Relaxed structures: CaF2

In CaF2, a fraction x of the Ca atoms was replaced by Cd. Every composition used one cell of 12 atoms with 4 of these sites, and the atoms and the lattice relaxed.

CaCd3F8 (Pm-3m), relaxed in PBE:
{"group": "Pm-3m", "cell": {"a": 5.49}, "sites": [["Ca", "1a", 0, 0, 0], ["Cd", "3c", 0, 0.5, 0.5], ["F", "8g", 0.2498, 0.2498, 0.2498]]}
